Relaxed structures: Sr2RuH6

Films of Sr2RuH6 were cut with (110) or (111) faces. Each has the bulk's composition, and bare surfaces. The in-plane lattice was held at the bulk's, and all atoms relaxed.

Sr2RuH6 (Fm-3m), relaxed in r2SCAN+SOC (our DFT code):
{"group": "Fm-3m", "cell": {"a": 7.591}, "sites": [["H", "24e", 0, 0, 0.2261], ["Ru", "4a", 0, 0, 0], ["Sr", "8c", 0.25, 0.25, 0.25]]}

The (110) surface of Sr2RuH6 (Fm-3m), 10.6 Å film, relaxed in r2SCAN+SOC (our DFT code):
36
Lattice="5.3677 0 0 0 7.5911 0 0 0 23.4003" pbc="T T F"
H 1.484 3.796 6.607
H 3.884 3.796 6.607
Sr 0 2.056 7.751
H 2.684 2.071 7.772
Ru 2.684 3.796 7.829
Sr 0 5.535 7.751
H 2.684 5.52 7.772
H 1.429 3.796 9.024
H 3.938 3.796 9.024
H 1.206 0 9.051
H 4.161 0 9.051
Ru 0 0 10.277
H 0 1.715 10.307
H 0 5.876 10.307
Sr 2.684 1.896 10.373
Sr 2.684 5.695 10.373
H 1.197 0 11.506
H 4.171 0 11.506
H 1.487 3.796 11.894
H 3.881 3.796 11.894
Sr 0 1.9 13.027
Sr 0 5.691 13.027
H 2.684 2.08 13.094
Ru 2.684 3.796 13.123
H 2.684 5.511 13.094
H 1.477 3.796 14.349
H 3.89 3.796 14.349
H 1.254 0 14.376
H 4.113 0 14.376
Ru 0 0 15.572
H 0 1.724 15.628
Sr 2.684 1.74 15.649
H 0 5.867 15.628
Sr 2.684 5.851 15.649
H 1.2 0 16.793
H 4.168 0 16.793

The (111) surface of Sr2RuH6 (Fm-3m), 13.0 Å film, relaxed in HSE06 (our DFT code):
27
Lattice="5.3596 0 0 -2.6798 4.6416 0 0 0 23.8542" pbc="T T F"
Sr 0 0 6.567
H 2.68 0.146 6.553
H 1.466 2.248 6.553
H 3.893 2.248 6.553
Ru 2.68 1.547 7.551
H 1.457 0.841 8.537
H 3.902 0.841 8.537
H 2.68 2.959 8.537
Sr 0 3.094 8.645
Sr 2.68 1.547 10.832
H 0 1.693 10.937
H -1.213 3.795 10.937
H 1.213 3.795 10.937
Ru 0 3.094 11.927
H -1.213 2.394 12.918
H 1.213 2.394 12.918
H 0 4.496 12.918
Sr 0 0 13.022
Sr 0 3.094 15.209
H 1.223 0.706 15.317
H 4.137 0.706 15.317
H 2.68 3.23 15.317
Ru 0 0 16.303
H 0 1.401 17.302
Sr 2.68 1.547 17.287
H -1.466 3.941 17.302
H 1.466 3.941 17.302

The (111) surface of Sr2RuH6 (Fm-3m), 13.0 Å film, relaxed in PBEsol (our DFT code):
27
Lattice="5.3174 0 0 -2.6587 4.605 0 0 0 23.8542" pbc="T T F"
Sr 0 0 6.596
H 2.659 0.139 6.586
H 1.45 2.233 6.586
H 3.868 2.233 6.586
Ru 2.659 1.535 7.584
H 1.437 0.83 8.569
H 3.88 0.83 8.569
H 2.659 2.945 8.569
Sr 0 3.07 8.671
Sr 2.659 1.535 10.84
H 0 1.67 10.938
H -1.212 3.77 10.938
H 1.212 3.77 10.938
Ru 0 3.07 11.927
H -1.212 2.37 12.917
H 1.212 2.37 12.917
H 0 4.47 12.917
Sr 0 0 13.014
Sr 0 3.07 15.183
H 1.222 0.705 15.285
H 4.096 0.705 15.285
H 2.659 3.194 15.285
Ru 0 0 16.271
H 0 1.396 17.268
Sr 2.659 1.535 17.258
H -1.45 3.907 17.268
H 1.45 3.907 17.268

The (111) surface of Sr2RuH6 (Fm-3m), 13.0 Å film, relaxed in r2SCAN (our DFT code):
27
Lattice="5.3678 0 0 -2.6839 4.6487 0 0 0 23.8542" pbc="T T F"
H 2.684 0.147 6.546
H 1.469 2.251 6.546
H 3.899 2.251 6.546
Sr 0 0 6.552
Ru 2.684 1.55 7.542
H 1.461 0.844 8.53
H 3.906 0.844 8.53
H 2.684 2.961 8.53
Sr 0 3.099 8.641
Sr 2.684 1.55 10.83
H 0 1.697 10.936
H -1.214 3.8 10.936
H 1.214 3.8 10.936
Ru 0 3.099 11.927
H -1.214 2.398 12.918
H 1.214 2.398 12.918
H 0 4.501 12.918
Sr 0 0 13.025
Sr 0 3.099 15.213
H 1.222 0.706 15.324
H 4.145 0.706 15.324
H 2.684 3.237 15.324
Ru 0 0 16.312
H 0 1.403 17.308
Sr 2.684 1.55 17.303
H -1.469 3.947 17.308
H 1.469 3.947 17.308

The (111) surface of Sr2RuH6 (Fm-3m), 13.0 Å film, relaxed in r2SCAN+SOC (our DFT code):
27
Lattice="5.3677 0 0 -2.6839 4.6486 0 0 0 23.8542" pbc="T T F"
H 2.684 0.147 6.546
H 1.469 2.251 6.546
H 3.899 2.251 6.546
Sr 0 0 6.552
Ru 2.684 1.55 7.543
H 1.461 0.844 8.53
H 3.906 0.844 8.53
H 2.684 2.961 8.53
Sr 0 3.099 8.641
Sr 2.684 1.55 10.83
H 0 1.697 10.936
H -1.214 3.8 10.936
H 1.214 3.8 10.936
Ru 0 3.099 11.927
H -1.214 2.398 12.918
H 1.214 2.398 12.918
H 0 4.501 12.918
Sr 0 0 13.025
Sr 0 3.099 15.213
H 1.223 0.706 15.324
H 4.145 0.706 15.324
H 2.684 3.237 15.324
Ru 0 0 16.312
H 0 1.403 17.308
Sr 2.684 1.55 17.302
H -1.469 3.947 17.308
H 1.469 3.947 17.308

The (111) surface of Sr2RuH6 (Fm-3m), 13.0 Å film, relaxed in LDA (SIESTA):
27
Lattice="5.2757 0 0 -2.6378 4.5689 0 0 0 23.8542" pbc="T T F"
Sr 0 0 6.644
H 2.638 0.141 6.602
H 1.441 2.214 6.602
H 3.835 2.214 6.602
Ru 2.638 1.523 7.618
H 1.417 0.818 8.604
H 3.859 0.818 8.604
H 2.638 2.933 8.604
Sr 0 3.046 8.696
Sr 2.638 1.523 10.85
H 0 1.647 10.938
H -1.212 3.746 10.938
H 1.212 3.746 10.938
Ru 0 3.046 11.927
H -1.212 2.346 12.916
H 1.212 2.346 12.916
H 0 4.445 12.916
Sr 0 0 13.004
H 1.221 0.705 15.25
H 4.055 0.705 15.25
Sr 0 3.046 15.158
H 2.638 3.159 15.25
Ru 0 0 16.236
Sr 2.638 1.523 17.21
H 0 1.382 17.252
H -1.441 3.878 17.252
H 1.441 3.878 17.252
